Relaxed structures: Pb2ZnF6

In Pb2ZnF6, every Zn atom was replaced by Mg, Sr or Cd. Each began in the structure of Pb2ZnF6, and the atoms and the lattice relaxed within its symmetry.

Pb2ZnF6 (I4/mmm), unstable to distortion according to a learned potential, relaxed in PBE:
{"group": "I4/mmm", "cell": {"a": 4.027, "c": 16.168}, "sites": [["F", "4c", 0, 0.5, 0], ["F", "4d", 0, 0.5, 0.25], ["F", "4e", 0, 0, 0.3737], ["Pb", "4e", 0, 0, 0.156], ["Zn", "2b", 0, 0, 0.5]]}

Pb2MgF6 (I4/mmm), unstable to distortion according to a learned potential, relaxed in PBE:
{"group": "I4/mmm", "cell": {"a": 3.955, "c": 16.331}, "sites": [["F", "4c", 0, 0.5, 0], ["F", "4d", 0, 0.5, 0.25], ["F", "4e", 0, 0, 0.3775], ["Mg", "2b", 0, 0, 0.5], ["Pb", "4e", 0, 0, 0.1548]]}

Pb2CdF6 (I4/mmm), held on the lattice of Pb2ZnF6, relaxed in PBE:
{"group": "I4/mmm", "cell": {"a": 4.027, "c": 16.169}, "sites": [["Cd", "2b", 0, 0, 0.5], ["F", "4c", 0, 0.5, 0], ["F", "4d", 0, 0.5, 0.25], ["F", "4e", 0, 0, 0.3594], ["Pb", "4e", 0, 0, 0.1612]]}
